Relaxed structures: Ru9Ir7

The amount of Pd in Ru9Ir7 was varied, by putting it in place of one Ru atom (site 7 of 9) in cells of 48 and 16 atoms. In each cell the atoms and the lattice relaxed.

Pd substituting for Ru (site 7 of 9) in Ru9Ir7 (P3m1), 3.7% Pd, relaxed in r2SCAN:
{"group": "P31m", "cell": {"a": 4.704, "c": 34.666}, "sites": [["Ir", "1a", 0, 0, 0.0915], ["Ir", "1a", 0, 0, 0.2157], ["Ir", "1a", 0, 0, 0.3442], ["Ir", "1a", 0, 0, 0.8438], ["Ir", "2b", "1/3", "2/3", 0.0914], ["Ir", "2b", "1/3", "2/3", 0.2157], ["Ir", "2b", "1/3", "2/3", 0.3441], ["Ir", "2b", "1/3", "2/3", 0.8437], ["Ir", "3c", 0, 0.6659, 0.4083], ["Ir", "3c", 0, 0.6663, 0.2802], ["Ir", "3c", 0, 0.6671, 0.6575], ["Pd", "1a", 0, 0, 0.4724], ["Ru", "1a", 0, 0, 0.5941], ["Ru", "1a", 0, 0, 0.7205], ["Ru", "1a", 0, 0, 0.9676], ["Ru", "2b", "1/3", "2/3", 0.4723], ["Ru", "2b", "1/3", "2/3", 0.5946], ["Ru", "2b", "1/3", "2/3", 0.7207], ["Ru", "2b", "1/3", "2/3", 0.9676], ["Ru", "3c", 0, 0.663, 0.5343], ["Ru", "3c", 0, 0.6664, 0.7807], ["Ru", "3c", 0, 0.6667, 0.9069], ["Ru", "3c", 0, 0.6668, 0.154], ["Ru", "3c", 0, 0.6668, 0.0283]]}

Pd substituting for Ru (site 7 of 9) in Ru9Ir7 (P3m1), 3.7% Pd, relaxed in PBEsol:
{"group": "P31m", "cell": {"a": 4.685, "c": 34.537}, "sites": [["Ir", "1a", 0, 0, 0.1563], ["Ir", "1a", 0, 0, 0.6557], ["Ir", "1a", 0, 0, 0.7843], ["Ir", "1a", 0, 0, 0.9086], ["Ir", "2b", "1/3", "2/3", 0.1563], ["Ir", "2b", "1/3", "2/3", 0.6558], ["Ir", "2b", "1/3", "2/3", 0.7843], ["Ir", "2b", "1/3", "2/3", 0.9086], ["Ir", "3c", 0, 0.333, 0.3425], ["Ir", "3c", 0, 0.3337, 0.7198], ["Ir", "3c", 0, 0.3341, 0.5916], ["Pd", "1a", 0, 0, 0.5276], ["Ru", "1a", 0, 0, 0.0324], ["Ru", "1a", 0, 0, 0.2796], ["Ru", "1a", 0, 0, 0.4058], ["Ru", "2b", "1/3", "2/3", 0.0325], ["Ru", "2b", "1/3", "2/3", 0.2794], ["Ru", "2b", "1/3", "2/3", 0.4054], ["Ru", "2b", "1/3", "2/3", 0.5278], ["Ru", "3c", 0, 0.3332, 0.9716], ["Ru", "3c", 0, 0.3332, 0.8461], ["Ru", "3c", 0, 0.3333, 0.0932], ["Ru", "3c", 0, 0.3336, 0.2193], ["Ru", "3c", 0, 0.3368, 0.4658]]}

Pd substituting for Ru (site 7 of 9) in Ru9Ir7 (P3m1), 3.7% Pd, relaxed in HSE06:
{"group": "P31m", "cell": {"a": 4.675, "c": 34.436}, "sites": [["Ir", "1a", 0, 0, 0.0913], ["Ir", "1a", 0, 0, 0.2153], ["Ir", "1a", 0, 0, 0.3441], ["Ir", "1a", 0, 0, 0.8438], ["Ir", "2b", "1/3", "2/3", 0.0912], ["Ir", "2b", "1/3", "2/3", 0.2152], ["Ir", "2b", "1/3", "2/3", 0.3442], ["Ir", "2b", "1/3", "2/3", 0.8437], ["Ir", "3c", 0, 0.666, 0.28], ["Ir", "3c", 0, 0.6668, 0.4084], ["Ir", "3c", 0, 0.6675, 0.6576], ["Pd", "1a", 0, 0, 0.4728], ["Ru", "1a", 0, 0, 0.594], ["Ru", "1a", 0, 0, 0.7206], ["Ru", "1a", 0, 0, 0.9675], ["Ru", "2b", "1/3", "2/3", 0.4728], ["Ru", "2b", "1/3", "2/3", 0.5946], ["Ru", "2b", "1/3", "2/3", 0.721], ["Ru", "2b", "1/3", "2/3", 0.9675], ["Ru", "3c", 0, 0.6623, 0.5345], ["Ru", "3c", 0, 0.6663, 0.7806], ["Ru", "3c", 0, 0.6668, 0.9071], ["Ru", "3c", 0, 0.6669, 0.1539], ["Ru", "3c", 0, 0.6669, 0.028]]}

Pd substituting for Ru (site 7 of 9) in Ru9Ir7 (P3m1), 11.1% Pd, relaxed in r2SCAN:
16
Lattice="2.7188 0 0 -1.3594 2.3545 0 0 0 34.7571" pbc="T T T"
Ru 0 1.57 1.126
Ru 1.359 0.785 3.226
Ir 0 1.57 5.415
Ru 1.359 0.785 7.593
Ru 0 1.57 9.677
Ir 1.359 0.785 11.862
Ru 0 1.57 14.053
Ru 1.359 0.785 16.095
Pd 0 1.57 18.352
Ir 1.359 0.785 20.657
Ir 0 1.57 22.844
Ir 1.359 0.785 25.064
Ir 0 1.57 27.295
Ru 1.359 0.785 29.427
Ir 0 1.57 31.595
Ru 1.359 0.785 33.775

Pd substituting for Ru (site 7 of 9) in Ru9Ir7 (P3m1), 11.1% Pd, relaxed in PBEsol:
16
Lattice="2.7074 0 0 -1.3537 2.3447 0 0 0 34.6124" pbc="T T T"
Ru 0 1.563 1.123
Ru 1.354 0.782 3.217
Ir 0 1.563 5.394
Ru 1.354 0.782 7.563
Ru 0 1.563 9.643
Ir 1.354 0.782 11.82
Ru 0 1.563 13.999
Ru 1.354 0.782 16.039
Pd 0 1.563 18.276
Ir 1.354 0.782 20.559
Ir 0 1.563 22.74
Ir 1.354 0.782 24.953
Ir 0 1.563 27.176
Ru 1.354 0.782 29.303
Ir 0 1.563 31.462
Ru 1.354 0.782 33.633

Pd substituting for Ru (site 7 of 9) in Ru9Ir7 (P3m1), 11.1% Pd, relaxed in HSE06:
16
Lattice="2.7008 0 0 -1.3504 2.339 0 0 0 34.5784" pbc="T T T"
Ru 0 1.559 1.12
Ru 1.35 0.78 3.199
Ir 0 1.559 5.383
Ru 1.35 0.78 7.551
Ru 0 1.559 9.606
Ir 1.35 0.78 11.791
Ru 0 1.559 13.984
Ru 1.35 0.78 15.99
Pd 0 1.559 18.246
Ir 1.35 0.78 20.563
Ir 0 1.559 22.721
Ir 1.35 0.78 24.951
Ir 0 1.559 27.168
Ru 1.35 0.78 29.284
Ir 0 1.559 31.449
Ru 1.35 0.78 33.622
